Relaxed structures: Mn3Fe2Co

Films of Mn3Fe2Co with (010) faces were cut to different thicknesses. Each has the bulk's composition, and bare surfaces. Indices refer to the conventional cell of the ordered crystal (Cmm2). The in-plane lattice was held at the bulk's, and all atoms relaxed.

Mn3Fe2Co (Cmm2), spin-polarized, relaxed in r2SCAN (doubtful):
{"group": "Cmm2", "cell": {"a": 3.057, "b": 4.191, "c": 12.365}, "sites": [["Co", "2b", 0, 0.5, 0.8291], ["Fe", "2a", 0, 0, 0.3424], ["Fe", "2b", 0, 0.5, 0.4981], ["Mn", "2a", 0, 0, 0.6684], ["Mn", "2a", 0, 0, 0.9884], ["Mn", "2b", 0, 0.5, 0.1736]]}

The (010) surface of Mn3Fe2Co (Cmm2), 3.9 Å film, spin-polarized, relaxed in PBEsol (doubtful):
12
Lattice="2.7264 0 0 0 11.9252 0 0 0 14.968" pbc="T T F"
Mn 1.363 11.922 6.384
Fe 1.363 3.984 6.494
Fe 0 5.949 6.468
Co 0 9.962 6.522
Mn 0 1.967 6.606
Mn 1.363 7.954 6.691
Mn 0 7.954 8.277
Mn 1.363 1.967 8.362
Co 1.363 9.962 8.446
Fe 0 3.984 8.474
Fe 1.363 5.949 8.5
Mn 0 11.922 8.584

The (010) surface of Mn3Fe2Co (Cmm2), 3.9 Å film, spin-polarized, relaxed in r2SCAN (doubtful):
12
Lattice="3.1314 0 0 0 11.917 0 0 0 14.968" pbc="T T F"
Mn 1.566 8.012 6.325
Mn 0 2.04 6.422
Mn 1.566 11.718 6.352
Fe 1.566 4.077 6.607
Fe 0 5.987 6.614
Co 0 9.876 6.643
Co 1.566 9.876 8.325
Fe 0 4.077 8.361
Fe 1.566 5.987 8.354
Mn 1.566 2.04 8.546
Mn 0 8.012 8.643
Mn 0 11.718 8.616

The (010) surface of Mn3Fe2Co (Cmm2), 5.9 Å film, spin-polarized, relaxed in PBEsol (doubtful):
18
Lattice="2.7264 0 0 0 11.9252 0 0 0 16.936" pbc="T T F"
Mn 1.363 11.869 6.413
Fe 1.363 4.008 6.468
Fe 0 5.949 6.495
Mn 1.363 7.983 6.463
Mn 0 1.993 6.577
Co 0 9.884 6.584
Mn 0 0.065 8.468
Mn 1.363 1.934 8.468
Fe 0 3.975 8.468
Fe 1.363 5.953 8.468
Mn 0 7.932 8.468
Co 1.363 10.058 8.468
Mn 0 1.993 10.359
Fe 0 5.949 10.441
Co 0 9.884 10.352
Fe 1.363 4.008 10.468
Mn 1.363 7.983 10.473
Mn 1.363 11.869 10.523

The (010) surface of Mn3Fe2Co (Cmm2), 5.9 Å film, spin-polarized, relaxed in r2SCAN (doubtful):
18
Lattice="3.1314 0 0 0 11.917 0 0 0 16.936" pbc="T T F"
Mn 1.566 8.005 6.12
Mn 1.566 11.669 6.16
Mn 0 2.07 6.317
Fe 1.566 4.118 6.613
Fe 0 5.964 6.618
Co 0 9.85 6.716
Mn 1.566 2.033 8.468
Fe 0 4.04 8.468
Fe 1.566 6.007 8.468
Mn 0 7.977 8.468
Co 1.566 9.894 8.468
Mn 0 11.828 8.468
Co 0 9.85 10.22
Fe 1.566 4.118 10.323
Fe 0 5.964 10.318
Mn 0 2.07 10.619
Mn 1.566 8.005 10.816
Mn 1.566 11.669 10.776

The (010) surface of Mn3Fe2Co (Cmm2), 7.9 Å film, spin-polarized, relaxed in PBEsol (doubtful):
24
Lattice="2.7264 0 0 0 11.9252 0 0 0 18.904" pbc="T T F"
Mn 1.363 11.886 6.266
Mn 1.363 7.978 6.413
Fe 1.363 4.003 6.457
Fe 0 5.943 6.534
Mn 0 1.961 6.648
Co 0 9.935 6.601
Mn 1.363 1.965 8.426
Mn 0 0.022 8.492
Fe 0 3.986 8.466
Fe 1.363 5.979 8.453
Mn 0 7.946 8.51
Co 1.363 9.947 8.465
Mn 1.363 0.022 10.412
Fe 1.363 3.986 10.438
Mn 1.363 7.946 10.394
Co 0 9.947 10.439
Mn 0 1.965 10.478
Fe 0 5.979 10.451
Mn 1.363 1.961 12.256
Co 1.363 9.935 12.303
Fe 0 4.003 12.447
Fe 1.363 5.943 12.37
Mn 0 7.978 12.491
Mn 0 11.886 12.638

The (010) surface of Mn3Fe2Co (Cmm2), 7.9 Å film, spin-polarized, relaxed in r2SCAN (doubtful):
24
Lattice="3.1314 0 0 0 11.917 0 0 0 18.904" pbc="T T F"
Mn 1.566 8.024 5.996
Mn 1.566 11.647 6.059
Mn 0 2.099 6.181
Fe 1.566 4.144 6.62
Fe 0 5.983 6.616
Co 0 9.841 6.695
Mn 1.566 2.024 8.326
Mn 0 11.805 8.32
Mn 0 7.97 8.365
Fe 0 4.022 8.483
Fe 1.566 5.974 8.498
Co 1.566 9.887 8.489
Fe 1.566 4.022 10.421
Fe 0 5.974 10.406
Co 0 9.887 10.415
Mn 1.566 7.97 10.539
Mn 0 2.024 10.578
Mn 1.566 11.805 10.584
Co 1.566 9.841 12.209
Fe 0 4.144 12.284
Fe 1.566 5.983 12.288
Mn 1.566 2.099 12.723
Mn 0 11.647 12.845
Mn 0 8.024 12.908
